Tetragonal Ti2MoAu from first principles

The starting structure is a calculated one from the Open Quantum Materials Database.

How was it computed?
r2SCAN: meta-GGA DFT (our DFT code), gave the structure
HSE06: hybrid DFT (our DFT code), relaxed for itself

Computing times, on virtual CPUs of a shared AMD EPYC server
Method | k-points | One run
r2SCAN (our DFT code) | 11×11×6 | 23 s on 1 CPU
OFR2 (VASP) | 11×11×6 | not given
TPSS (VASP) | 11×11×6 | not given
HSE06 (our DFT code) | 9×9×5 | 32 s on 2 CPUs
One run is the wall time to compute the 4-atom cell from scratch, at fixed geometry with those k-points, plus any analysis of its bands, orbitals and charges, which differs between methods.

The plasma energy is the unscreened one, from the bands' slopes on the Fermi surface, which was sampled on a fine grid of its own, and not on the k-mesh. It is not the plasmon's energy, which is shifted by transitions between bands. Among metals that have been measured, Drude fits to optical data mostly come within 10% of such values for simple and noble metals. They are up to about 40% lower for transition metals and their compounds, and lower still for strongly correlated ones. The mean over directions is a root mean square. Spin-orbit coupling can matter with Au: in tests on metals with 5d elements, it lowered the plasma energy by 5% typically and 17% at most. The resistivity is only the part that phonons cause in a perfect, ordered crystal, by the Boltzmann equation with harmonic phonons and no thermal expansion. In tests, half of 74 compounds measured 1.1 to 2 times r2SCAN's value, or 1.2 to 2.1 times PBEsol's, in part from their defects. A quarter measured more, carbides often several times as much, and a few about a third less than was computed. Spin-orbit coupling is left out, and can matter with Au: in tests with Ta, W, Re, Ir and Pt, leaving it out put the resistivity 4 to 36% low. The mean over directions is the inverse of the mean conductivity, and is near a polycrystal's value. HSE06 tends to make a metal's bands too wide and its moments too large, so a GGA is often nearer to measurement.

Where are the atoms?
The crystal is tetragonal, P4/mmm (No. 123), with a = 3.233 Å, c = 6.215 Å. Its sites are Ti 2g (0, 0, 0.232); Mo 1c (1/2, 1/2, 0); Au 1d (1/2, 1/2, 1/2).

What is known of its stability?
At 0 K, r2SCAN finds no imaginary vibration in a supercell of 128 atoms.

What does the calculation predict?
Property | Method and value
Formation energy (eV/atom) | r2SCAN gives −0.379, HSE06 gives −0.346
Volume per atom (Å³) | r2SCAN gives 16.24, HSE06 gives 16.18
Resistivity from phonons at 300 K (mean over directions), in μΩ cm | r2SCAN gives 29.8
Drude plasma energy (mean over directions), in eV | r2SCAN gives 4.40

It has no band gap in r2SCAN. It has none in HSE06 either. The force field EAM has no result, as it relaxes the crystal to another structure.